Relaxed structures: Hf5TiN5

Films of Hf5TiN5 with (100) faces were cut to different thicknesses. Each has the bulk's composition, and bare surfaces. Indices refer to the conventional cell of the ordered crystal (C2/m). The in-plane lattice was held at the bulk's, and all atoms relaxed.

The (100) surface of Hf5TiN5 (C2/m), 4.7 Å film, relaxed in r2SCAN:
11
Lattice="4.5241 0 0 0 6.3091 0 0 0 16.1887" pbc="T T F"
Hf 0 0.112 6.473
Hf 0 2.99 6.473
N 2.262 0.017 6.655
N 2.262 3.085 6.655
N 0 1.551 8.094
Ti 2.262 1.551 8.094
Hf 2.262 4.705 8.094
N 2.262 0.017 9.533
N 2.262 3.085 9.533
Hf 0 0.112 9.715
Hf 0 2.99 9.715

The (100) surface of Hf5TiN5 (C2/m), 4.7 Å film, relaxed in PBEsol:
11
Lattice="4.4876 0 0 0 6.2822 0 0 0 16.1887" pbc="T T F"
Hf 0 0.102 6.511
Hf 0 2.986 6.512
N 2.244 0.006 6.634
N 2.244 3.083 6.634
N 0 1.544 8.094
Ti 2.244 1.544 8.094
Hf 2.244 4.685 8.094
N 2.244 0.006 9.555
N 2.244 3.083 9.555
Hf 0 0.102 9.677
Hf 0 2.986 9.677

The (100) surface of Hf5TiN5 (C2/m), 9.4 Å film, relaxed in r2SCAN:
22
Lattice="4.5241 0 0 0 6.3091 0 0 0 20.8867" pbc="T T F"
Hf 0 0.115 6.475
Hf 0 2.976 6.465
N 2.262 0.019 6.651
N 2.262 3.049 6.651
Ti 2.262 1.54 7.948
Hf 2.262 4.691 7.968
N 0 1.553 8.093
Hf 0 3.079 9.68
N 2.262 3.099 9.65
Hf 0 6.301 9.662
N 2.262 6.303 9.66
N 0 1.504 11.227
Hf 2.262 1.506 11.225
N 0 4.708 11.237
Hf 2.262 4.728 11.206
N 2.262 6.254 12.793
Hf 0 3.116 12.919
Ti 0 6.267 12.938
N 0 1.479 14.235
N 0 4.758 14.236
Hf 2.262 1.383 14.412
Hf 2.262 4.832 14.421

The (100) surface of Hf5TiN5 (C2/m), 9.4 Å film, relaxed in PBEsol:
22
Lattice="4.4876 0 0 0 6.2822 0 0 0 20.8867" pbc="T T F"
Hf 0 0.106 6.516
Hf 0 2.968 6.51
N 2.244 0.016 6.655
N 2.244 3.029 6.655
Ti 2.244 1.528 8
Hf 2.244 4.666 7.981
N 0 1.545 8.104
N 2.244 3.091 9.646
Hf 0 3.062 9.694
Hf 0 6.275 9.672
N 2.244 6.275 9.655
N 0 1.499 11.231
Hf 2.244 1.499 11.215
N 0 4.683 11.24
Hf 2.244 4.712 11.193
N 2.244 6.229 12.782
Hf 0 3.108 12.906
Ti 0 6.246 12.887
N 0 1.476 14.232
N 0 4.745 14.231
Hf 2.244 1.386 14.37
Hf 2.244 4.806 14.376

The (100) surface of Hf5TiN5 (C2/m), 14.1 Å film, relaxed in r2SCAN:
33
Lattice="4.5241 0 0 0 6.3091 0 0 0 25.5847" pbc="T T F"
Hf 0 2.99 6.449
Hf 0 0.123 6.461
N 2.262 0.037 6.644
N 2.262 3.068 6.623
Ti 2.262 1.566 7.929
Hf 2.262 4.697 7.952
N 0 1.551 8.069
N 2.262 3.098 9.613
Hf 0 -0.001 9.664
Hf 0 3.084 9.661
N 2.262 6.305 9.662
N 0 1.5 11.219
Hf 2.262 1.527 11.215
N 0 4.718 11.218
Hf 2.262 4.715 11.197
Hf 0 3.102 12.792
Ti 0 6.256 12.792
N 2.262 6.256 12.792
N 0 1.486 14.367
Hf 2.262 1.488 14.388
N 0 4.703 14.366
Hf 2.262 4.676 14.37
Hf 0 3.12 15.924
Hf 0 6.204 15.921
N 2.262 6.208 15.922
N 2.262 3.106 15.972
N 0 4.653 17.515
Hf 2.262 1.506 17.633
Ti 2.262 4.638 17.655
N 2.262 6.167 18.94
N 2.262 3.135 18.962
Hf 0 3.213 19.136
Hf 0 6.081 19.124

The (100) surface of Hf5TiN5 (C2/m), 14.1 Å film, relaxed in PBEsol:
33
Lattice="4.4876 0 0 0 6.2822 0 0 0 25.5847" pbc="T T F"
Hf 0 0.109 6.514
Hf 0 2.979 6.509
N 2.244 3.043 6.638
N 2.244 0.031 6.655
Ti 2.244 1.549 7.998
Hf 2.244 4.67 7.98
N 0 1.542 8.093
N 2.244 3.086 9.623
Hf 0 3.062 9.685
Hf 0 6.278 9.683
N 2.244 6.273 9.664
N 0 1.492 11.236
Hf 2.244 1.509 11.215
N 0 4.69 11.233
Hf 2.244 4.7 11.191
Hf 0 3.089 12.792
Ti 0 6.23 12.792
N 2.244 6.23 12.792
N 0 4.685 14.349
N 0 1.488 14.352
Hf 2.244 1.477 14.394
Hf 2.244 4.668 14.369
Hf 0 3.115 15.9
Hf 0 6.181 15.902
N 2.244 6.186 15.921
N 2.244 3.091 15.962
N 0 4.636 17.492
Hf 2.244 1.507 17.605
Ti 2.244 4.628 17.586
N 2.244 3.134 18.947
N 2.244 6.146 18.929
Hf 0 3.198 19.076
Hf 0 6.068 19.071
